Relaxed structures: CsPdBr3

Films of CsPdBr3 with (010) faces were cut to different thicknesses. Each has the bulk's composition, and bare surfaces. Indices refer to the conventional cell of the ordered crystal (C2/m). The in-plane lattice was held at the bulk's, and all atoms relaxed.

CsPdBr3 (C2/m), relaxed in HSE06:
{"group": "C2/m", "cell": {"a": 7.739, "b": 10.946, "c": 9.474, "beta": 96.84}, "sites": [["Br", "4g", 0, 0.3477, 0], ["Br", "8j", 0.235, 0.1564, 0.6727], ["Cs", "4i", 0.195, 0, 0.3177], ["Pd", "4i", 0.1373, 0.5, 0.1672]]}

CsPdBr3 (C2/m), relaxed in PBEsol:
{"group": "C2/m", "cell": {"a": 7.431, "b": 10.723, "c": 9.023, "beta": 95.04}, "sites": [["Br", "4g", 0, 0.3447, 0], ["Br", "8j", 0.2316, 0.159, 0.6641], ["Cs", "4i", 0.1974, 0, 0.3047], ["Pd", "4i", 0.1398, 0.5, 0.1712]]}

The (010) surface of CsPdBr3 (C2/m), 5.4 Å film, relaxed in HSE06:
10
Lattice="9.4644 -0.1444 0 -0.8011 7.7045 0 0 0 16.4113" pbc="T T F"
Br 0 0 6.54
Br 2.835 2.057 6.477
Br 5.828 5.503 6.477
Pd 1.456 1.073 8.206
Cs 6.101 2.227 8.206
Cs 2.562 5.333 8.206
Pd 7.207 6.487 8.206
Br 0 0 9.871
Br 2.835 2.057 9.934
Br 5.828 5.503 9.934

The (010) surface of CsPdBr3 (C2/m), 5.4 Å film, relaxed in PBEsol:
10
Lattice="9.0244 0 0 -0.6528 7.4005 0 0 0 16.4113" pbc="T T F"
Br 0 0 6.544
Br 2.774 2.074 6.479
Br 5.597 5.327 6.479
Pd 1.423 1.087 8.206
Cs 5.959 2.165 8.206
Cs 2.413 5.235 8.206
Pd 6.949 6.313 8.206
Br 0 0 9.867
Br 2.774 2.074 9.932
Br 5.597 5.327 9.932

The (010) surface of CsPdBr3 (C2/m), 5.4 Å film, relaxed in r2SCAN:
10
Lattice="9.2605 -0.0138 0 -0.6812 7.4604 0 0 0 16.4113" pbc="T T F"
Br 0 0 6.526
Br 2.846 2.041 6.464
Br 5.733 5.405 6.464
Pd 1.455 1.08 8.206
Cs 6.101 2.16 8.206
Cs 2.478 5.287 8.206
Pd 7.124 6.367 8.206
Br 0 0 9.886
Br 2.846 2.041 9.947
Br 5.733 5.405 9.947

The (010) surface of CsPdBr3 (C2/m), 10.7 Å film, relaxed in HSE06:
20
Lattice="9.4644 -0.1444 0 -0.8011 7.7045 0 0 0 21.7733" pbc="T T F"
Br 2.842 2.038 6.419
Br 5.822 5.522 6.419
Br 0 0 6.478
Pd 1.463 1.055 8.144
Pd 7.201 6.505 8.144
Cs 6.163 2.236 8.186
Cs 2.5 5.324 8.186
Br 0 0 9.81
Br 2.874 2.022 9.859
Br 5.79 5.538 9.859
Br 6.19 1.686 11.915
Br 2.473 5.874 11.915
Br -0.401 3.852 11.963
Cs 2.9 1.471 13.587
Pd 7.601 2.652 13.629
Pd 1.062 4.908 13.629
Cs 5.763 6.089 13.587
Br -0.401 3.852 15.295
Br 6.222 1.67 15.354
Br 2.441 5.891 15.354

The (010) surface of CsPdBr3 (C2/m), 10.7 Å film, relaxed in PBEsol:
20
Lattice="9.0244 0 0 -0.6528 7.4005 0 0 0 21.7733" pbc="T T F"
Br 0 0 6.547
Br 2.788 2.045 6.482
Br 5.583 5.356 6.482
Pd 1.436 1.064 8.21
Cs 6.02 2.196 8.219
Cs 2.352 5.205 8.219
Pd 6.936 6.337 8.21
Br 0 0 9.873
Br 2.836 2.025 9.913
Br 5.535 5.376 9.913
Br 5.862 1.675 11.86
Br -0.326 3.7 11.901
Br 2.51 5.725 11.86
Cs 2.678 1.505 13.554
Pd 7.262 2.636 13.563
Pd 1.109 4.764 13.563
Cs 5.694 5.896 13.554
Br -0.326 3.7 15.227
Br 5.91 1.656 15.291
Br 2.462 5.745 15.291

The (010) surface of CsPdBr3 (C2/m), 10.7 Å film, relaxed in r2SCAN:
20
Lattice="9.2605 -0.0138 0 -0.6812 7.4604 0 0 0 21.7733" pbc="T T F"
Br 2.854 2.009 6.433
Br 5.725 5.437 6.433
Br 0 0 6.498
Pd 1.463 1.06 8.179
Cs 6.159 2.19 8.185
Cs 2.42 5.257 8.185
Pd 7.116 6.386 8.179
Br 0 0 9.866
Br 2.894 2.008 9.894
Br 5.685 5.439 9.894
Br 6.026 1.709 11.879
Br -0.341 3.73 11.908
Br 2.553 5.738 11.879
Cs 2.761 1.526 13.588
Pd 7.457 2.656 13.594
Pd 1.122 4.79 13.594
Cs 5.819 5.92 13.588
Br 6.065 1.707 15.34
Br -0.341 3.73 15.275
Br 2.514 5.739 15.34

The (010) surface of CsPdBr3 (C2/m), 16.1 Å film, relaxed in HSE06:
30
Lattice="9.4644 -0.1444 0 -0.8011 7.7045 0 0 0 27.1352" pbc="T T F"
Br 0 0 6.431
Br 2.842 2.037 6.371
Br 5.821 5.524 6.371
Pd 1.463 1.055 8.097
Cs 6.159 2.237 8.132
Cs 2.505 5.323 8.132
Pd 7.2 6.505 8.097
Br 0 0 9.763
Br 2.872 2.021 9.812
Br 5.791 5.539 9.812
Br 6.183 1.703 11.857
Br -0.401 3.852 11.902
Br 2.481 5.857 11.857
Cs 2.846 1.456 13.568
Pd 7.595 2.669 13.568
Pd 1.069 4.891 13.568
Cs 5.817 6.104 13.568
Br -0.401 3.852 15.233
Br 6.183 1.703 15.278
Br 2.481 5.857 15.278
Br 2.872 2.021 17.323
Br 5.791 5.539 17.323
Br 0 0 17.372
Pd 1.463 1.055 19.039
Cs 6.159 2.237 19.004
Cs 2.505 5.323 19.004
Pd 7.2 6.505 19.039
Br 0 0 20.705
Br 2.842 2.037 20.764
Br 5.821 5.524 20.764

The (010) surface of CsPdBr3 (C2/m), 16.1 Å film, relaxed in PBEsol:
30
Lattice="9.0244 0 0 -0.6528 7.4005 0 0 0 27.1352" pbc="T T F"
Br 0 0 6.549
Br 2.787 2.046 6.486
Br 5.584 5.355 6.486
Pd 1.435 1.065 8.213
Cs 6.017 2.194 8.221
Cs 2.355 5.207 8.221
Pd 6.937 6.336 8.213
Br 0 0 9.877
Br 2.833 2.026 9.917
Br 5.538 5.374 9.917
Br 5.842 1.71 11.863
Br -0.326 3.7 11.904
Br 2.53 5.691 11.863
Cs 2.617 1.464 13.568
Pd 7.246 2.662 13.568
Pd 1.126 4.738 13.568
Cs 5.755 5.936 13.568
Br -0.326 3.7 15.231
Br 5.842 1.71 15.272
Br 2.53 5.691 15.272
Br 2.833 2.026 17.219
Br 5.538 5.374 17.219
Br 0 0 17.258
Pd 1.435 1.065 18.922
Cs 6.017 2.194 18.914
Cs 2.355 5.207 18.914
Pd 6.937 6.336 18.922
Br 0 0 20.586
Br 2.787 2.046 20.649
Br 5.584 5.355 20.649

The (010) surface of CsPdBr3 (C2/m), 16.1 Å film, relaxed in r2SCAN:
30
Lattice="9.2605 -0.0138 0 -0.6812 7.4604 0 0 0 27.1352" pbc="T T F"
Br 2.857 2.007 6.398
Br 5.723 5.44 6.398
Br 0 0 6.461
Pd 1.464 1.058 8.143
Cs 6.158 2.192 8.149
Cs 2.422 5.255 8.149
Pd 7.115 6.388 8.143
Br 0 0 9.83
Br 2.894 2.003 9.86
Br 5.686 5.443 9.86
Br 6.017 1.739 11.848
Br 2.563 5.708 11.848
Br -0.341 3.73 11.881
Cs 2.704 1.492 13.568
Pd 7.449 2.675 13.568
Pd 1.131 4.771 13.568
Cs 5.876 5.955 13.568
Br 6.017 1.739 15.287
Br -0.341 3.73 15.254
Br 2.563 5.708 15.287
Br 0 0 17.305
Br 2.894 2.003 17.275
Br 5.686 5.443 17.275
Pd 1.464 1.058 18.992
Cs 6.158 2.192 18.986
Cs 2.422 5.255 18.986
Pd 7.115 6.388 18.992
Br 0 0 20.674
Br 2.857 2.007 20.737
Br 5.723 5.44 20.737

The (010) surface of CsPdBr3 (C2/m), 21.4 Å film, relaxed in HSE06:
40
Lattice="9.4644 -0.1444 0 -0.8011 7.7045 0 0 0 32.4971" pbc="T T F"
Br 2.845 2.033 6.329
Br 5.819 5.527 6.329
Br 0 0 6.388
Pd 1.464 1.053 8.054
Cs 6.163 2.24 8.088
Cs 2.501 5.32 8.088
Pd 7.199 6.507 8.054
Br 0 0 9.72
Br 2.873 2.019 9.768
Br 5.79 5.541 9.768
Br 6.181 1.705 11.811
Br 2.482 5.855 11.811
Br -0.401 3.852 11.855
Cs 2.848 1.453 13.516
Pd 7.594 2.67 13.521
Pd 1.069 4.89 13.521
Cs 5.815 6.107 13.516
Br 6.184 1.705 15.232
Br -0.401 3.852 15.186
Br 2.479 5.855 15.232
Br 0 0 17.311
Br 2.88 2.003 17.265
Br 5.784 5.557 17.265
Pd 1.47 1.038 18.976
Cs 6.216 2.254 18.981
Cs 2.448 5.306 18.981
Pd 7.194 6.522 18.976
Br 0 0 20.643
Br 2.882 2.003 20.686
Br 5.781 5.557 20.686
Br 6.191 1.689 22.729
Br 2.473 5.871 22.729
Br -0.401 3.852 22.777
Cs 2.901 1.468 24.409
Pd 7.6 2.655 24.444
Pd 1.063 4.905 24.444
Cs 5.762 6.092 24.409
Br -0.401 3.852 26.109
Br 6.219 1.675 26.169
Br 2.444 5.885 26.169

The (010) surface of CsPdBr3 (C2/m), 21.4 Å film, relaxed in PBEsol:
40
Lattice="9.0244 0 0 -0.6528 7.4005 0 0 0 32.4971" pbc="T T F"
Br 0 0 6.544
Br 2.789 2.044 6.482
Br 5.582 5.356 6.482
Pd 1.436 1.063 8.209
Cs 6.018 2.196 8.22
Cs 2.354 5.205 8.22
Pd 6.936 6.337 8.209
Br 0 0 9.872
Br 2.834 2.023 9.914
Br 5.538 5.377 9.914
Br 5.841 1.711 11.863
Br -0.326 3.7 11.902
Br 2.531 5.69 11.863
Cs 2.619 1.463 13.568
Pd 7.245 2.664 13.567
Pd 1.126 4.737 13.567
Cs 5.752 5.937 13.568
Br -0.326 3.7 15.231
Br 5.844 1.712 15.273
Br 2.527 5.689 15.273
Br 2.854 1.988 17.224
Br 5.518 5.412 17.224
Br 0 0 17.266
Pd 1.453 1.037 18.931
Cs 6.079 2.237 18.929
Cs 2.293 5.163 18.929
Pd 6.919 6.364 18.931
Br 0 0 20.595
Br 2.857 1.99 20.634
Br 5.514 5.411 20.634
Br 5.864 1.677 22.583
Br -0.326 3.7 22.625
Br 2.507 5.723 22.583
Cs 2.68 1.504 24.277
Pd 7.262 2.637 24.288
Pd 1.11 4.764 24.288
Cs 5.692 5.896 24.277
Br 5.909 1.656 26.015
Br -0.326 3.7 25.953
Br 2.463 5.745 26.015

The (010) surface of CsPdBr3 (C2/m), 21.4 Å film, relaxed in r2SCAN:
40
Lattice="9.2605 -0.0138 0 -0.6812 7.4604 0 0 0 32.4971" pbc="T T F"
Br 0 0 6.424
Br 2.859 2.004 6.361
Br 5.721 5.442 6.361
Pd 1.465 1.057 8.106
Cs 6.158 2.194 8.114
Cs 2.421 5.253 8.114
Pd 7.114 6.39 8.106
Br 0 0 9.793
Br 2.895 2.001 9.823
Br 5.684 5.446 9.823
Br 6.015 1.741 11.812
Br -0.341 3.73 11.844
Br 2.564 5.706 11.812
Cs 2.706 1.49 13.532
Pd 7.448 2.677 13.531
Pd 1.132 4.77 13.531
Cs 5.873 5.957 13.532
Br -0.341 3.73 15.218
Br 6.017 1.743 15.253
Br 2.563 5.703 15.253
Br 2.903 1.973 17.244
Br 5.676 5.473 17.244
Br 0 0 17.279
Pd 1.472 1.039 18.966
Cs 6.214 2.227 18.965
Cs 2.365 5.22 18.965
Pd 7.107 6.407 18.966
Br 0 0 20.653
Br 2.905 1.976 20.685
Br 5.675 5.471 20.685
Br 6.025 1.716 22.674
Br -0.341 3.73 22.704
Br 2.554 5.731 22.674
Cs 2.762 1.523 24.383
Pd 7.455 2.659 24.391
Pd 1.124 4.787 24.391
Cs 5.818 5.924 24.383
Br 6.061 1.712 26.136
Br -0.341 3.73 26.073
Br 2.518 5.734 26.136
